Relaxed structures: MnPdTe2

In MnPdTe2, one Te atom in 14 (next to 3 Mn and 1 Pd) was replaced by P or Bi. All runs used one cell of 28 atoms, in which the atoms and the lattice relaxed.

MnPdTe2 (R3m), spin-polarized, relaxed in rVV10:
{"group": "R3m", "cell": {"a": 4.171, "c": 20.876}, "sites": [["Mn", "3a", 0, 0, 0.0001], ["Pd", "3a", 0, 0, 0.2636], ["Te", "3a", 0, 0, 0.3941], ["Te", "3a", 0, 0, 0.8721]]}

P substituting for Te (next to 3 Mn and 1 Pd) in MnPdTe2 (R3m), 1 in 14, spin-polarized, relaxed in r2SCAN+rVV10:
{"group": "R3", "cell": {"a": 10.857, "c": 20.847}, "sites": [["Mn", "3a", 0, 0, 0.1458], ["Mn", "9b", 0.0488, 0.2374, 0.8118], ["Mn", "9b", 0.1533, 0.7125, 0.1442], ["P", "3a", 0, 0, 0.5121], ["Pd", "3a", 0, 0, 0.3992], ["Pd", "9b", 0.043, 0.236, 0.0741], ["Pd", "9b", 0.1437, 0.7149, 0.4077], ["Te", "3a", 0, 0, 0.0165], ["Te", "9b", 0.0475, 0.2354, 0.6823], ["Te", "9b", 0.0526, 0.244, 0.2043], ["Te", "9b", 0.139, 0.7174, 0.0164], ["Te", "9b", 0.1395, 0.718, 0.5379]]}

P substituting for Te (next to 3 Mn and 1 Pd) in MnPdTe2 (R3m), 1 in 14, spin-polarized, relaxed in rVV10:
{"group": "R3", "cell": {"a": 10.975, "c": 20.861}, "sites": [["Mn", "3a", 0, 0, 0.7117], ["Mn", "9b", 0.0452, 0.8213, 0.38], ["Mn", "9b", 0.1443, 0.4294, 0.7125], ["P", "3a", 0, 0, 0.3451], ["Pd", "3a", 0, 0, 0.4588], ["Pd", "9b", 0.0472, 0.8098, 0.1155], ["Pd", "9b", 0.1403, 0.4307, 0.449], ["Te", "3a", 0, 0, 0.8411], ["Te", "9b", 0.0509, 0.8055, 0.5078], ["Te", "9b", 0.0518, 0.8058, 0.9854], ["Te", "9b", 0.1415, 0.4213, 0.3189], ["Te", "9b", 0.1448, 0.4315, 0.8422]]}

Bi substituting for Te (next to 3 Mn and 1 Pd) in MnPdTe2 (R3m), 1 in 14, spin-polarized, relaxed in r2SCAN+rVV10:
{"group": "R3", "cell": {"a": 10.881, "c": 20.956}, "sites": [["Bi", "3a", 0, 0, 0.3157], ["Mn", "3a", 0, 0, 0.7136], ["Mn", "9b", 0.0488, 0.8075, 0.3814], ["Mn", "9b", 0.1457, 0.4283, 0.7142], ["Pd", "3a", 0, 0, 0.4504], ["Pd", "9b", 0.0509, 0.8123, 0.1177], ["Pd", "9b", 0.1417, 0.4293, 0.4514], ["Te", "3a", 0, 0, 0.8416], ["Te", "9b", 0.0478, 0.8094, 0.508], ["Te", "9b", 0.0515, 0.8099, 0.9872], ["Te", "9b", 0.1415, 0.4266, 0.3208], ["Te", "9b", 0.1464, 0.4292, 0.8425]]}

Bi substituting for Te (next to 3 Mn and 1 Pd) in MnPdTe2 (R3m), 1 in 14, spin-polarized, relaxed in rVV10:
{"group": "R3", "cell": {"a": 11.02, "c": 20.946}, "sites": [["Bi", "3a", 0, 0, 0.316], ["Mn", "3a", 0, 0, 0.7143], ["Mn", "9b", 0.049, 0.8067, 0.3815], ["Mn", "9b", 0.1447, 0.4284, 0.7146], ["Pd", "3a", 0, 0, 0.4502], ["Pd", "9b", 0.05, 0.8121, 0.1172], ["Pd", "9b", 0.1418, 0.4296, 0.451], ["Te", "3a", 0, 0, 0.8424], ["Te", "9b", 0.0478, 0.8095, 0.508], ["Te", "9b", 0.0503, 0.8096, 0.9868], ["Te", "9b", 0.1418, 0.4271, 0.3204], ["Te", "9b", 0.1455, 0.4289, 0.843]]}
